PtCo2GeSi2 (Amm2)

This crystal was modelled from IrCo2GeSi2 (Amm2; itself made from CoSi by substitution) by replacing Ir by Pt.

How was it computed?
PBEsol: plane-wave DFT (our DFT code), gave the structure
HSE06: hybrid DFT (our DFT code), relaxed for itself
PET-OMat-S: machine-learned potential, relaxed for itself
r2SCAN: meta-GGA DFT (our DFT code), relaxed for itself

Computing times, on virtual CPUs of a shared AMD EPYC server
Method | k-points | One run
PBEsol (our DFT code) | 14×10×10 | 89 s on 1 CPU
r2SCAN (our DFT code) | 14×10×10 | 98 s on 1 CPU
HSE06 (our DFT code) | 11×8×8 | 1.8 min on 8 CPUs
RPA@PBEsol (VASP) | n/a | not given
PET-OMat-S | n/a | under 1 s on 1 CPU
PBEsol+DMFT (w2dynamics) | 14×10×10 | not given
One run is the wall time to compute the 6-atom cell from scratch, at fixed geometry with those k-points, plus any analysis of its bands, orbitals and charges, which differs between methods. The RPA's time for a cell covers about twenty starts of its program, on the primitive cell and several k-meshes, which count as one run. DMFT's k-points and times are for primitive cells, which can have fewer atoms, and one run covers its bands and all the iterations of its loop.

The cell's proportions changed by 60% as it relaxed. A machine-learned potential finds that this structure, once disturbed, distorts and gains at least 20 meV per atom. The properties listed below are for a state with no moment on Co. HSE06 tends to make a metal's bands too wide and its moments too large, so a GGA is often nearer to measurement. The density of states is a broadened average over interpolated bands, and can be 20% or more from the value at the Fermi level itself.

Where are the atoms?
The crystal is orthorhombic (Amm2). Its primitive cell in JSON:
{"lattice_angstrom": [[2.6101, 0.0, 0.0], [0.0, 1.7825, 8.7847], [0.0, -1.7825, 8.7847]], "species": ["Si", "Si", "Co", "Co", "Ge", "Pt"], "fractional": [[0.5, 0.2044, 0.2044], [0.5, 0.513, 0.513], [0.0, 0.9752, 0.9752], [0.0, 0.3106, 0.3106], [0.5, 0.861, 0.861], [0.0, 0.6358, 0.6358]]}

What does the calculation predict?
Method | Formation energy (eV/atom) | Volume per atom (Å³) | Density of states at E_F (states/eV per atom)
PBEsol | −0.389 | 13.62 | 0.53
HSE06 | −0.145 | 13.43 | 0.36
PET-OMat-S | −0.325 | 14.13 | n/a
r2SCAN | −0.235 | 13.79 | 0.52

It has no band gap in PBEsol. It has none in HSE06 either. Dynamical mean-field theory (PBEsol+DMFT in w2dynamics; U = 7.3 eV and J = 0.88 eV on Co d) describes the paramagnet at 600 K. Such results depend on U and J. The paramagnet is a Fermi liquid. It has a mass enhancement of 1.3 and no large unscreened d moment.

What is known of its stability?
At 0 K, PET-OMat-S finds almost no stiffness against one strain. The RPA's numerical error is about 5 meV per atom in a crystal with a clear gap and 15 in one without (40 in a magnetic metal), or at times three times that, so it doesn't resolve smaller differences. Its formation energies count from magnetic elements whose own energies can be 0.1 to 0.2 eV per atom off. In RPA@PBEsol (VASP), at the PBEsol geometry and so with some strain energy, this crystal's formation energy from the elements is −0.206 eV/atom.